Hf2Si2SO7 (Cm)

Hf2Si2SO7 was derived from HfSiO4 (I41/amd) by replacing 12.5% of the O by S in an ordered pattern.

VASP relaxed the cell in r2SCAN, with PBE PAW potentials (O, Si, S, Hf_pv), a 520 eV cutoff, Gaussian smearing of 0.02 eV. That geometry also served for the hybrid HSE06@PBE (GPAW). A copy was also relaxed with PBE (Quantum ESPRESSO).

Computing times, on virtual CPUs of a shared server
Method | k-points | One run
r2SCAN (VASP) | 5×5×5 | not given
r2SCAN (GPAW) | 5×5×5 | 5.2 min on 6 CPUs
PBE (Quantum ESPRESSO) | 5×5×5 | not given
SCAN (GPAW) | 5×5×5 | 9.8 min on 6 CPUs
HSE06@PBE (GPAW) | 3×3×3 | 4.2 min on 4 CPUs
One run is the wall time to compute the 12-atom cell from scratch, at fixed geometry with those k-points, plus any analysis of its bands, orbitals and charges, which differs between methods.

The HSE06@PBE k-mesh misses a band edge, which was reached by a step of 0.16 eV along the r2SCAN bands. The formation energy's elemental references include the S8 molecule. In r2SCAN, the conduction edge lies off the points of symmetry and was only roughly located, which at times puts the electron mass 10% or more off.

data_Hf2Si2SO7
_symmetry_space_group_name_H-M 'Cm'
_symmetry_Int_Tables_number 8
_cell_length_a 9.237
_cell_length_b 6.537
_cell_length_c 6.075
_cell_angle_alpha 90
_cell_angle_beta 127.96
_cell_angle_gamma 90
loop_
_atom_site_label
_atom_site_fract_x
_atom_site_fract_y
_atom_site_fract_z
S1 0.1907 0 0.8689
O1 0.0129 0.3164 0.9507
O2 0.8093 0 0.4898
O3 0.4804 0.3166 0.2873
O4 0.3506 0 0.4278
O5 0.6863 0 0.7531
Si1 0.5089 0 0.762
Si2 0.9731 0 0.4611
Hf1 0.9695 0 0.9792
Hf2 0.525 0 0.282

Property | r2SCAN | HSE06@PBE | PBE
Band gap (eV) | 3.88 | 4.93 | 3.45
Formation energy (eV/atom) | −3.085 | n/a | −2.788
Volume per atom (Å³) | 12.05 | n/a | 12.58
Harmonic-mean electron mass (m_e) | 1.591 | n/a | n/a

In r2SCAN the gap is indirect; the valence edge is mainly S p and O p; the conduction edge is mainly Hf d.

At 0 K, the machine-learned potential MACE-MPA-0 finds no imaginary vibration at the zone centre.